Monoclinic As4P3I3 from first principles

This crystal was modelled from Sb4P3Br3 (C2/m; itself made from Bi2Te3 by substitution) by replacing Br by I, then replacing Sb by As.

How was it computed?
The geometry is from r2SCAN+D3(BJ) (VASP, 450 eV cutoff) under symmetry constraints. Values from PBE+D3(BJ) (VASP) follow a separate relaxation.

Computing times, on virtual CPUs of a shared server
Method | k-points | One run
r2SCAN+D3(BJ) (VASP) | 8×5×8 | not given
r2SCAN+D3(BJ) (GPAW) | 8×5×8 | 11 min on 8 CPUs
PBE+D3(BJ) (VASP) | 8×5×8 | not given
r2SCAN+rVV10 (VASP) | 8×5×8 | not given
One run is the wall time to compute the 10-atom cell from scratch, at fixed geometry with those k-points, plus any analysis of its bands, orbitals and charges, which differs between methods.

A machine-learned potential finds that this structure, once disturbed, distorts and gains at least 74 meV per atom. The density of states is a broadened average over interpolated bands, and can be 20% or more from the value at the Fermi level itself. The formation energy's elemental references include the I2 molecule and orthorhombic P.

What does the calculation predict?
Property | Method and value
Formation energy (eV/atom) | r2SCAN+D3(BJ) gives 0.235, PBE+D3(BJ) gives 0.169
Volume per atom (Å³) | r2SCAN+D3(BJ) gives 26.48, PBE+D3(BJ) gives 24.97
Density of states at E_F (states/eV per atom) | r2SCAN+D3(BJ) gives 0.41, PBE+D3(BJ) gives 0.47

It has no band gap in r2SCAN+D3(BJ), and the states at the Fermi level are mainly As p, I p and P p. Local-orbital vdW-DF2 in the program SIESTA disagrees on the volume per atom, giving 32.13 Å³.

What is known of its stability?
In r2SCAN+D3(BJ) it is unstable against its elements.

Where are the atoms?
The crystal is monoclinic (C2/m). Its primitive cell in extended XYZ format, in Å:
10
Lattice="0 3.6281 0 -1.366 0 6.8124 10.8734 -1.814 -0.7893" pbc="T T T"
P 7.716 0 1.135
P 1.791 1.814 4.888
P -0.683 1.814 3.406
I 4.47 0 1.077
I 0 0 0
I 5.037 1.814 4.946
As 8.362 1.814 2.588
As 2.384 1.814 0.264
As 7.123 0 5.759
As 1.145 0 3.435